Relaxed structures: RhAlCl6

In a sheet of RhAlCl6, one Rh atom in 4 was replaced by Co, Ni or Pt. All runs used one cell of 32 atoms, in which the atoms and the in-plane lattice relaxed.

A sheet of RhAlCl6, relaxed in r2SCAN:
32
Lattice="5.9812 10.3499 0 -11.9538 0.0049 0 0 0 15.6984" pbc="T T F"
Cl -7.889 0.115 6.528
Cl -1.912 0.112 6.528
Cl -10.901 1.605 6.528
Cl -4.924 1.602 6.528
Cl -8.105 3.468 6.528
Cl -2.128 3.466 6.528
Cl -4.899 5.29 6.528
Cl 1.078 5.287 6.528
Cl -7.911 6.78 6.528
Cl -1.934 6.777 6.528
Cl -5.114 8.643 6.528
Cl 0.863 8.641 6.528
Al -5.977 0.003 7.849
Al -0.001 0 7.849
Rh -8.965 1.729 7.849
Rh -2.988 1.727 7.849
Al -2.987 5.178 7.849
Al 2.99 5.175 7.849
Rh -5.975 6.904 7.849
Rh 0.002 6.902 7.849
Cl -10.042 0.116 9.171
Cl -4.066 0.113 9.171
Cl -7.029 1.603 9.171
Cl -1.052 1.601 9.171
Cl -9.824 3.469 9.171
Cl -3.847 3.467 9.171
Cl -7.052 5.291 9.171
Cl -1.075 5.288 9.171
Cl -4.038 6.778 9.171
Cl 1.938 6.776 9.171
Cl -6.833 8.644 9.171
Cl -0.857 8.642 9.171

A sheet of RhAlCl6, relaxed in PBEsol:
32
Lattice="5.938 10.2752 0 -11.8676 0.0049 0 0 0 15.6984" pbc="T T F"
Cl -7.843 0.118 6.534
Cl -1.909 0.116 6.534
Cl -10.814 1.6 6.534
Cl -4.88 1.598 6.534
Cl -8.045 3.432 6.534
Cl -2.111 3.43 6.534
Cl -4.874 5.256 6.534
Cl 1.06 5.254 6.534
Cl -7.845 6.738 6.534
Cl -1.911 6.735 6.534
Cl -5.076 8.57 6.534
Cl 0.858 8.567 6.534
Al -5.934 0.003 7.849
Al -0.001 0 7.849
Rh -8.901 1.717 7.849
Rh -2.967 1.714 7.849
Al -2.965 5.14 7.849
Al 2.968 5.138 7.849
Rh -5.931 6.854 7.849
Rh 0.002 6.852 7.849
Cl -9.96 0.119 9.164
Cl -4.026 0.117 9.164
Cl -6.987 1.598 9.164
Cl -1.054 1.596 9.164
Cl -9.754 3.433 9.164
Cl -3.821 3.431 9.164
Cl -6.991 5.257 9.164
Cl -1.057 5.254 9.164
Cl -4.018 6.736 9.164
Cl 1.915 6.734 9.164
Cl -6.785 8.571 9.164
Cl -0.852 8.568 9.164

Co substituting for Rh in a sheet of RhAlCl6, 1 in 4, relaxed in r2SCAN:
32
Lattice="5.9524 10.3001 0 -11.8963 0.0049 0 0 0 15.6984" pbc="T T F"
Cl -1.882 0.12 6.525
Cl -4.909 1.606 6.527
Cl -2.107 3.45 6.525
Cl 1.067 5.249 6.527
Cl -4.88 5.255 6.525
Cl -7.877 6.724 6.525
Cl -1.931 6.754 6.525
Cl -5.076 8.603 6.527
Cl 0.841 8.614 6.525
Cl -7.901 0.173 6.557
Cl -10.773 1.611 6.557
Cl -8.092 3.379 6.557
Al -11.866 0.023 7.849
Al -5.98 0.021 7.849
Co -8.922 1.721 7.849
Rh -2.974 1.72 7.849
Al -8.921 5.119 7.849
Al -2.972 5.153 7.849
Rh -5.945 6.87 7.849
Rh 0.001 6.868 7.849
Cl -9.944 0.174 9.141
Cl -7.071 1.609 9.141
Cl -9.751 3.38 9.141
Cl -4.068 0.121 9.174
Cl -1.039 1.604 9.171
Cl -3.839 3.451 9.173
Cl -7.012 5.253 9.171
Cl -1.065 5.253 9.173
Cl 1.933 6.72 9.174
Cl -4.013 6.754 9.173
Cl -6.783 8.617 9.174
Cl -0.866 8.601 9.171

Co substituting for Rh in a sheet of RhAlCl6, 1 in 4, relaxed in PBEsol:
32
Lattice="5.9071 10.2217 0 -11.8058 0.0049 0 0 0 15.6984" pbc="T T F"
Cl -1.876 0.124 6.531
Cl -4.863 1.601 6.533
Cl -2.088 3.413 6.531
Cl -4.853 5.217 6.531
Cl 1.048 5.213 6.533
Cl -7.808 6.678 6.531
Cl -1.908 6.71 6.531
Cl -5.035 8.527 6.533
Cl 0.834 8.539 6.531
Cl -7.855 0.18 6.567
Cl -10.677 1.607 6.567
Cl -8.03 3.337 6.567
Al -11.773 0.024 7.849
Al -5.937 0.022 7.849
Co -8.854 1.708 7.849
Rh -2.951 1.707 7.849
Al -8.853 5.078 7.849
Al -2.95 5.114 7.849
Rh -5.899 6.818 7.849
Rh 0.001 6.816 7.849
Cl -9.855 0.18 9.132
Cl -7.031 1.605 9.132
Cl -9.677 3.338 9.132
Cl -4.028 0.125 9.167
Cl -1.039 1.6 9.166
Cl -3.813 3.414 9.168
Cl -6.948 5.216 9.166
Cl -1.046 5.216 9.168
Cl -3.99 6.711 9.168
Cl 1.909 6.674 9.167
Cl -6.731 8.542 9.167
Cl -0.862 8.525 9.166

Ni substituting for Rh in a sheet of RhAlCl6, 1 in 4, spin-polarized, relaxed in r2SCAN:
32
Lattice="5.9711 10.3324 0 -11.9337 0.0049 0 0 0 15.6984" pbc="T T F"
Cl -7.863 0.131 6.51
Cl -1.905 0.115 6.537
Cl -10.875 1.582 6.51
Cl -4.914 1.601 6.525
Cl -8.112 3.466 6.51
Cl -2.123 3.457 6.528
Cl -4.893 5.281 6.528
Cl 1.074 5.28 6.525
Cl -7.897 6.763 6.537
Cl -1.929 6.768 6.528
Cl -5.106 8.626 6.525
Cl 0.857 8.628 6.537
Al -11.879 0.037 7.849
Al -6.022 0.034 7.849
Ni -8.95 1.726 7.849
Rh -2.983 1.714 7.849
Al -8.949 5.108 7.849
Al -2.982 5.169 7.849
Rh -5.973 6.898 7.849
Rh 0.011 6.895 7.849
Cl -10.039 0.132 9.188
Cl -4.063 0.116 9.161
Cl -7.025 1.581 9.188
Cl -1.053 1.6 9.174
Cl -9.787 3.467 9.188
Cl -3.842 3.458 9.171
Cl -7.037 5.283 9.174
Cl -1.07 5.28 9.171
Cl -4.034 6.769 9.171
Cl 1.935 6.759 9.161
Cl -6.817 8.631 9.161
Cl -0.855 8.624 9.174

Ni substituting for Rh in a sheet of RhAlCl6, 1 in 4, spin-polarized, relaxed in PBEsol:
32
Lattice="5.9198 10.2436 0 -11.8311 0.0049 0 0 0 15.6984" pbc="T T F"
Cl -1.89 0.121 6.537
Cl -7.827 0.152 6.532
Cl -10.747 1.585 6.532
Cl -4.868 1.599 6.533
Cl -8.046 3.398 6.532
Cl -2.098 3.419 6.532
Cl -4.863 5.234 6.532
Cl 1.053 5.231 6.533
Cl -7.822 6.703 6.537
Cl -1.908 6.721 6.532
Cl -5.053 8.543 6.533
Cl 0.844 8.55 6.537
Al -11.794 0.027 7.849
Al -5.954 0.025 7.849
Ni -8.873 1.712 7.849
Rh -2.958 1.707 7.849
Al -8.872 5.083 7.849
Al -2.956 5.125 7.849
Rh -5.915 6.835 7.849
Rh 0.005 6.832 7.849
Cl -4.027 0.122 9.162
Cl -9.921 0.153 9.166
Cl -6.999 1.583 9.166
Cl -1.047 1.598 9.165
Cl -9.699 3.399 9.166
Cl -3.816 3.419 9.166
Cl -6.965 5.234 9.165
Cl -1.05 5.232 9.166
Cl -4.003 6.722 9.166
Cl 1.911 6.699 9.162
Cl -0.857 8.541 9.165
Cl -6.753 8.553 9.162

Pt substituting for Rh in a sheet of RhAlCl6, 1 in 4, spin-polarized, relaxed in r2SCAN:
32
Lattice="6.0346 10.4424 0 -11.9846 -0.039 0 0 0 15.6984" pbc="T T F"
Cl -8.102 3.628 6.332
Cl -7.897 0.056 6.54
Cl -4.929 1.567 6.523
Cl -2.135 3.475 6.541
Cl -4.887 5.343 6.509
Cl 1.074 5.347 6.486
Cl -1.936 6.821 6.532
Cl -7.909 6.89 6.503
Cl 0.898 8.684 6.517
Cl -1.885 0.125 6.566
Cl -10.914 1.536 6.589
Cl -5.092 8.701 6.591
Al -8.942 5.201 7.726
Pt -8.944 1.681 7.847
Al -2.994 5.207 7.847
Rh -5.984 6.935 7.847
Rh 0.016 6.943 7.833
Al 0.09 10.39 7.847
Rh -2.995 1.732 7.861
Al -5.958 10.364 7.967
Cl -9.802 3.46 9.104
Cl -7.069 5.281 9.102
Cl 1.964 6.784 9.127
Cl -4.064 0.099 9.176
Cl -7.013 1.585 9.154
Cl -1.084 1.613 9.207
Cl -3.864 3.485 9.161
Cl -1.064 5.328 9.153
Cl -4.057 6.78 9.185
Cl -6.905 8.625 9.19
Cl -0.806 8.701 9.17
Cl -10.211 -0.02 9.362

Pt substituting for Rh in a sheet of RhAlCl6, 1 in 4, spin-polarized, relaxed in PBEsol:
32
Lattice="5.989 10.3634 0 -11.9034 -0.0332 0 0 0 15.6984" pbc="T T F"
Cl -8.053 3.593 6.336
Cl -7.846 0.058 6.544
Cl -4.885 1.563 6.529
Cl -2.123 3.441 6.546
Cl -4.869 5.312 6.515
Cl 1.052 5.309 6.497
Cl -7.85 6.847 6.511
Cl -1.918 6.779 6.54
Cl 0.891 8.606 6.524
Cl -1.883 0.128 6.571
Cl -10.838 1.532 6.589
Cl -5.061 8.63 6.596
Al -8.888 5.166 7.732
Pt -8.883 1.672 7.847
Al -2.977 5.171 7.847
Rh -5.947 6.887 7.847
Rh 0.013 6.892 7.835
Al 0.085 10.314 7.847
Rh -2.975 1.721 7.859
Al -5.924 10.295 7.961
Cl -6.967 1.58 9.15
Cl -9.737 3.436 9.104
Cl -7.015 5.25 9.098
Cl -1.052 5.295 9.148
Cl 1.939 6.741 9.123
Cl -4.022 0.105 9.169
Cl -1.085 1.611 9.197
Cl -3.841 3.45 9.153
Cl -4.044 6.74 9.178
Cl -6.862 8.556 9.182
Cl -0.803 8.625 9.165
Cl -10.133 -0.006 9.358
